Relaxed structures: PbHgS2

One point defect at a time was put into PbHgS2: Hg vacancy; Hg-on-Pb antisite. The perfect cell has 28 atoms. Its lattice was held, and the atoms relaxed.

PbHgS2 (R3m), relaxed in LDA (CP2K):
{"group": "R3m", "cell": {"a": 3.996, "c": 22.136}, "sites": [["Hg", "3a", 0, 0, 0.0506], ["Pb", "3a", 0, 0, 0.8951], ["S", "3a", 0, 0, 0.1626], ["S", "3a", 0, 0, 0.334]]}

A neutral Hg vacancy in PbHgS2 (R3m), 28-atom cell, relaxed in r2SCAN (VASP):
{"group": "R3", "cell": {"a": 10.858, "c": 22.602}, "sites": [["Hg", "9b", 0.0434, 0.8026, 0.3358], ["Hg", "9b", 0.1437, 0.4294, 0.6573], ["Pb", "3a", 0, 0, 0.7618], ["Pb", "9b", 0.0473, 0.8199, 0.4971], ["Pb", "9b", 0.1415, 0.4251, 0.8229], ["S", "3a", 0, 0, 0.3783], ["S", "3a", 0, 0, 0.5655], ["S", "9b", 0.0456, 0.8136, 0.0442], ["S", "9b", 0.0498, 0.8095, 0.2226], ["S", "9b", 0.1241, 0.4138, 0.3836], ["S", "9b", 0.1514, 0.438, 0.5479]]}

A neutral Hg vacancy in PbHgS2 (R3m), 28-atom cell, relaxed in PBEsol (Quantum ESPRESSO):
{"group": "R3", "cell": {"a": 10.726, "c": 22.233}, "sites": [["Hg", "9b", 0.045, 0.8038, 0.3345], ["Hg", "9b", 0.1402, 0.4276, 0.6574], ["Pb", "3a", 0, 0, 0.7719], ["Pb", "9b", 0.0489, 0.8211, 0.4941], ["Pb", "9b", 0.1413, 0.4264, 0.8197], ["S", "3a", 0, 0, 0.3803], ["S", "3a", 0, 0, 0.5643], ["S", "9b", 0.0434, 0.8118, 0.0462], ["S", "9b", 0.0492, 0.808, 0.2218], ["S", "9b", 0.1213, 0.4099, 0.3868], ["S", "9b", 0.1529, 0.4412, 0.5474]]}

A neutral Hg vacancy in PbHgS2 (R3m), 28-atom cell, relaxed in LDA (CP2K):
{"group": "R3", "cell": {"a": 10.573, "c": 22.136}, "sites": [["Hg", "9b", 0.0485, 0.2374, 0.8671], ["Hg", "9b", 0.1368, 0.7113, 0.1885], ["Pb", "3a", 0, 0, 0.0904], ["Pb", "9b", 0.0498, 0.2418, 0.7028], ["Pb", "9b", 0.1541, 0.7143, 0.028], ["S", "3a", 0, 0, 0.2909], ["S", "3a", 0, 0, 0.4765], ["S", "9b", 0.0426, 0.2533, 0.139], ["S", "9b", 0.0461, 0.2231, 0.9771], ["S", "9b", 0.1428, 0.7169, 0.3015], ["S", "9b", 0.1479, 0.7128, 0.4777]]}

A neutral Hg-on-Pb antisite in PbHgS2 (R3m), 28-atom cell, relaxed in r2SCAN (VASP):
{"group": "R3", "cell": {"a": 10.858, "c": 22.602}, "sites": [["Hg", "3a", 0, 0, 0.6794], ["Hg", "3a", 0, 0, 0.8701], ["Hg", "9b", 0.0429, 0.8073, 0.3268], ["Hg", "9b", 0.1362, 0.419, 0.6632], ["Pb", "9b", 0.0424, 0.8127, 0.4852], ["Pb", "9b", 0.147, 0.4259, 0.816], ["S", "3a", 0, 0, 0.3755], ["S", "3a", 0, 0, 0.5546], ["S", "9b", 0.0473, 0.8111, 0.0409], ["S", "9b", 0.0519, 0.8141, 0.2146], ["S", "9b", 0.1361, 0.4189, 0.55], ["S", "9b", 0.1418, 0.4201, 0.378]]}

A neutral Hg-on-Pb antisite in PbHgS2 (R3m), 28-atom cell, relaxed in PBEsol (Quantum ESPRESSO):
{"group": "R3", "cell": {"a": 10.726, "c": 22.233}, "sites": [["Hg", "3a", 0, 0, 0.673], ["Hg", "3a", 0, 0, 0.8709], ["Hg", "9b", 0.0457, 0.8086, 0.3266], ["Hg", "9b", 0.1341, 0.419, 0.6631], ["Pb", "9b", 0.0421, 0.8114, 0.4831], ["Pb", "9b", 0.1463, 0.4266, 0.8142], ["S", "3a", 0, 0, 0.3778], ["S", "3a", 0, 0, 0.5547], ["S", "9b", 0.0466, 0.81, 0.0434], ["S", "9b", 0.0506, 0.8134, 0.2148], ["S", "9b", 0.1357, 0.4179, 0.5504], ["S", "9b", 0.1434, 0.4219, 0.3802]]}

A neutral Hg-on-Pb antisite in PbHgS2 (R3m), 28-atom cell, relaxed in LDA (CP2K):
{"group": "R3", "cell": {"a": 10.573, "c": 22.136}, "sites": [["Hg", "3a", 0, 0, 0.1836], ["Hg", "3a", 0, 0, 0.989], ["Hg", "9b", 0.0481, 0.247, 0.8611], ["Hg", "9b", 0.1424, 0.7127, 0.197], ["Pb", "9b", 0.053, 0.2397, 0.7091], ["Pb", "9b", 0.1446, 0.708, 0.04], ["S", "3a", 0, 0, 0.3021], ["S", "3a", 0, 0, 0.4795], ["S", "9b", 0.0515, 0.2507, 0.9737], ["S", "9b", 0.0546, 0.245, 0.1431], ["S", "9b", 0.1434, 0.713, 0.4811], ["S", "9b", 0.1468, 0.7173, 0.3089]]}
